Crystal record: Ba9TeSe2 (C2/m)

This crystal was derived from Ba3Se (R-3m) by replacing 33.3% of the Se by Te in an ordered pattern.

Method
Structure relaxed by PBEsol in a DFT program. Relaxed separately: the hybrid HSE06 and the machine-learned potential PET-OMAD-S.

Computing times, on virtual CPUs of a shared AMD EPYC server
Method | k-points | One run
PBEsol | 5×5×3 | 85 s on 1 CPU
r2SCAN | 5×5×3 | 43 s on 2 CPUs
HSE06 | 5×5×3 | 80 s on 8 CPUs
PET-OMAD-S | n/a | under 1 s on 1 CPU
One run is the wall time to compute the 12-atom cell from scratch, at fixed geometry with those k-points, plus any analysis of its bands, orbitals and charges, which differs between methods.

HSE06 tends to make a metal's bands too wide and its moments too large, so a GGA is often nearer to measurement. The density of states is a broadened average over interpolated bands, and can be 20% or more from the value at the Fermi level itself. The k-mesh alone can make changes of about 3% in the density of states, so its trend here is hardly resolved.

Structure
The crystal is monoclinic (C2/m). Its primitive cell in extended XYZ format, in Å:
12
Lattice="6.7573 -3.9013 0.004 6.7568 3.9005 0.002 -2.2473 1.2975 11.7266" pbc="T T T"
Te 2.255 -1.302 5.865
Se 6.759 -1.303 5.867
Se 4.508 2.6 5.865
Ba 0 0 0
Ba 4.508 0.006 0.002
Ba 9.006 -0.007 0.004
Ba -0.103 0.06 7.848
Ba 4.611 0.059 7.847
Ba 9.011 -0.122 7.849
Ba 6.656 1.238 3.886
Ba 4.613 -2.663 3.882
Ba 2.256 1.419 3.884

Properties
Property | Method and value
Formation energy (eV/atom) | PBEsol gives −0.878, HSE06 gives −1.004, PET-OMAD-S gives −0.875
Volume per atom (Å³) | PBEsol gives 51.52, HSE06 gives 55.64, PET-OMAD-S gives 51.99
Bulk modulus (GPa) | PBEsol gives 13, PET-OMAD-S gives 11
Density of states within 0.4 eV of E_F (states/eV per atom) | PBEsol gives 1.31, HSE06 gives 1.02

It has no band gap in PBEsol. It has none in HSE06 either.

Stability
At 0 K, PBEsol finds no imaginary vibration at the zone centre. Its PBEsol energy of mixing from Ba3Se and Ba3Te in the R-3m structure is +3 meV/atom.